Relaxed structures: Cu2CdSnS4

In Cu2CdSnS4, one Sn atom in 4 was replaced by As or Pd. All runs used one cell of 32 atoms, in which the atoms and the lattice relaxed.

Cu2CdSnS4 (I-42m), relaxed in r2SCAN+D3(BJ):
{"group": "I-42m", "cell": {"a": 5.555, "c": 10.809}, "sites": [["Cd", "2a", 0, 0, 0], ["Cu", "4d", 0, 0.5, 0.25], ["S", "8i", 0.2418, 0.2418, 0.64], ["Sn", "2b", 0, 0, 0.5]]}

As substituting for Sn in Cu2CdSnS4 (I-42m), 1 in 4, relaxed in r2SCAN:
{"group": "I-4m2", "cell": {"a": 7.881, "c": 21.705}, "sites": [["As", "2b", 0, 0, 0.5], ["Cd", "4e", 0, 0, 0.2492], ["Cd", "4f", 0, 0.5, 0.5011], ["Cu", "16j", 0.2461, 0.2492, 0.6237], ["S", "8i", 0, 0.2376, 0.5691], ["S", "8i", 0, 0.242, 0.0697], ["S", "8i", 0, 0.2577, 0.3197], ["S", "8i", 0, 0.2592, 0.8207], ["Sn", "2a", 0, 0, 0], ["Sn", "2c", 0, 0.5, 0.25], ["Sn", "2d", 0, 0.5, 0.75]]}

As substituting for Sn in Cu2CdSnS4 (I-42m), 1 in 4, relaxed in PBEsol:
{"group": "I-4m2", "cell": {"a": 7.808, "c": 21.577}, "sites": [["As", "2b", 0, 0, 0.5], ["Cd", "4e", 0, 0, 0.2486], ["Cd", "4f", 0, 0.5, 0.501], ["Cu", "16j", 0.2468, 0.2486, 0.6238], ["S", "8i", 0, 0.2386, 0.5695], ["S", "8i", 0, 0.2445, 0.0707], ["S", "8i", 0, 0.255, 0.3204], ["S", "8i", 0, 0.2576, 0.8219], ["Sn", "2a", 0, 0, 0], ["Sn", "2c", 0, 0.5, 0.25], ["Sn", "2d", 0, 0.5, 0.75]]}

As substituting for Sn in Cu2CdSnS4 (I-42m), 1 in 4, relaxed in r2SCAN+D3(BJ):
{"group": "I-4m2", "cell": {"a": 7.839, "c": 21.567}, "sites": [["As", "2b", 0, 0, 0.5], ["Cd", "4e", 0, 0, 0.249], ["Cd", "4f", 0, 0.5, 0.5011], ["Cu", "16j", 0.2462, 0.249, 0.6237], ["S", "8i", 0, 0.2376, 0.5691], ["S", "8i", 0, 0.2424, 0.0699], ["S", "8i", 0, 0.2573, 0.3198], ["S", "8i", 0, 0.259, 0.8209], ["Sn", "2a", 0, 0, 0], ["Sn", "2c", 0, 0.5, 0.25], ["Sn", "2d", 0, 0.5, 0.75]]}

Pd substituting for Sn in Cu2CdSnS4 (I-42m), 1 in 4, relaxed in r2SCAN:
{"group": "I-4m2", "cell": {"a": 7.884, "c": 21.475}, "sites": [["Cd", "4e", 0, 0, 0.2501], ["Cd", "4f", 0, 0.5, 0.504], ["Cu", "16j", 0.2408, 0.251, 0.6222], ["Pd", "2b", 0, 0, 0.5], ["S", "8i", 0, 0.2347, 0.567], ["S", "8i", 0, 0.2431, 0.0698], ["S", "8i", 0, 0.2578, 0.3207], ["S", "8i", 0, 0.2585, 0.8211], ["Sn", "2a", 0, 0, 0], ["Sn", "2c", 0, 0.5, 0.25], ["Sn", "2d", 0, 0.5, 0.75]]}

Pd substituting for Sn in Cu2CdSnS4 (I-42m), 1 in 4, relaxed in PBEsol:
{"group": "I-4m2", "cell": {"a": 7.803, "c": 21.357}, "sites": [["Cd", "4e", 0, 0, 0.2493], ["Cd", "4f", 0, 0.5, 0.5045], ["Cu", "16j", 0.2421, 0.2501, 0.6223], ["Pd", "2b", 0, 0, 0.5], ["S", "8i", 0, 0.2338, 0.5671], ["S", "8i", 0, 0.2461, 0.0704], ["S", "8i", 0, 0.2547, 0.3215], ["S", "8i", 0, 0.2569, 0.8225], ["Sn", "2a", 0, 0, 0], ["Sn", "2c", 0, 0.5, 0.25], ["Sn", "2d", 0, 0.5, 0.75]]}

Pd substituting for Sn in Cu2CdSnS4 (I-42m), 1 in 4, relaxed in r2SCAN+D3(BJ):
{"group": "I-4m2", "cell": {"a": 7.844, "c": 21.328}, "sites": [["Cd", "4e", 0, 0, 0.2501], ["Cd", "4f", 0, 0.5, 0.504], ["Cu", "16j", 0.2412, 0.2509, 0.6222], ["Pd", "2b", 0, 0, 0.5], ["S", "8i", 0, 0.2348, 0.5671], ["S", "8i", 0, 0.2435, 0.07], ["S", "8i", 0, 0.2575, 0.3209], ["S", "8i", 0, 0.2581, 0.8212], ["Sn", "2a", 0, 0, 0], ["Sn", "2c", 0, 0.5, 0.25], ["Sn", "2d", 0, 0.5, 0.75]]}
